TiCr5Ga2 (P-4m2)

The starting structure is a calculated one from the Open Quantum Materials Database.

VASP relaxed the cell in r2SCAN, with PBE PAW potentials (Ti_sv, Cr, Ga_d), a 450 eV cutoff, Gaussian smearing of 0.1 eV. That geometry also served for the hybrid HSE06 (VASP). A copy was also relaxed with PBEsol (Quantum ESPRESSO) and the machine-learned potential PET-OMat-S.

Computing times, on virtual CPUs of a shared AMD EPYC server
Method | k-points | One run
r2SCAN (VASP) | 9×9×9 | not given
r2SCAN (GPAW) | 9×9×9 | 3 min on 8 CPUs
PBEsol (Quantum ESPRESSO) | 9×9×9 | not given
MS-PBEl (VASP) | 9×9×9 | not given
LAK (VASP) | 9×9×9 | not given
HSE06 (VASP) | 8×8×8 | not given
PET-OMat-S | n/a | under 1 s on 1 CPU
One run is the wall time to compute the 8-atom cell from scratch, at fixed geometry with those k-points, plus any analysis of its bands, orbitals and charges, which differs between methods. HSE06 (VASP) takes its exact exchange from every second k-point along each axis.

The properties listed below are for a state with no moment on Cr. HSE06 tends to make a metal's bands too wide and its moments too large, so a GGA is often nearer to measurement. The density of states is a broadened average over interpolated bands, and can be 20% or more from the value at the Fermi level itself.

The crystal is tetragonal (P-4m2). Its primitive cell in fractional coordinates:
a, b, c = 4.652, 4.652, 4.581 Å; α, β, γ = 90°, 90°, 90°
Ti 0 0 0
Cr 0 0 0.5
Cr 0.5 0.2614 0.2516
Cr 0.2614 0.5 0.7484
Cr 0.5 0.7386 0.2516
Cr 0.7386 0.5 0.7484
Ga 0.5 0 0.7438
Ga 0 0.5 0.2562

Method | Formation energy (eV/atom) | Volume per atom (Å³) | Bulk modulus (GPa) | Density of states at E_F (states/eV per atom)
r2SCAN | 0.090 | 12.39 | n/a | 0.68
HSE06 | n/a | n/a | n/a | 0.35
PBEsol | −0.103 | 12.22 | n/a | 0.78
PET-OMat-S | −0.041 | 12.74 | 151 | n/a

It has no band gap in r2SCAN, and the states at the Fermi level are mainly Cr d. It has none in HSE06 either.

At 0 K, PET-OMat-S finds no imaginary vibration in a supercell of 64 atoms. In r2SCAN it is unstable against its elements.